Relaxed structures: Al

The outermost plane of Al on both faces of a (10-10) film of Al was replaced by Ni, Ru or Ag. The film has 6 atoms in its cell. They relaxed, at the in-plane lattice that an earlier step gave it.

A (10-10) film of Al, about 7 Å thick, relaxed in PBE (GPAW):
6
Lattice="2.8312 0 0 0 4.7911 0 0 0 18.7728" pbc="T T F"
Al 1.416 3.593 6.525
Al 0 1.198 7.212
Al 0 3.593 9.013
Al 1.416 1.198 9.76
Al 1.416 3.593 11.561
Al 0 1.198 12.248

A (10-10) film of Al, about 7 Å thick, with Ni for the outermost Al, relaxed in PBE (GPAW):
6
Lattice="2.8312 0 0 0 4.7911 0 0 0 18.7057" pbc="T T F"
Al 0 1.198 7.137
Ni 1.416 3.593 7.104
Al 0 3.593 9.017
Al 1.416 1.198 9.689
Ni 0 1.198 11.602
Al 1.416 3.593 11.569

A (10-10) film of Al, about 7 Å thick, with Ru for the outermost Al, spin-polarized, relaxed in PBE (GPAW):
6
Lattice="2.8312 0 0 0 4.7911 0 0 0 18.7057" pbc="T T F"
Al 0 1.198 6.808
Ru 1.416 3.593 7.503
Al 1.416 1.198 9.162
Al 0 3.593 9.544
Ru 0 1.198 11.203
Al 1.416 3.593 11.898

A (10-10) film of Al, about 7 Å thick, with Ag for the outermost Al, relaxed in PBE (GPAW):
6
Lattice="2.8312 0 0 0 4.7911 0 0 0 18.7057" pbc="T T F"
Ag 1.416 3.593 6.703
Al 0 1.198 7.054
Al 0 3.593 9.133
Al 1.416 1.198 9.572
Al 1.416 3.593 11.652
Ag 0 1.198 12.002
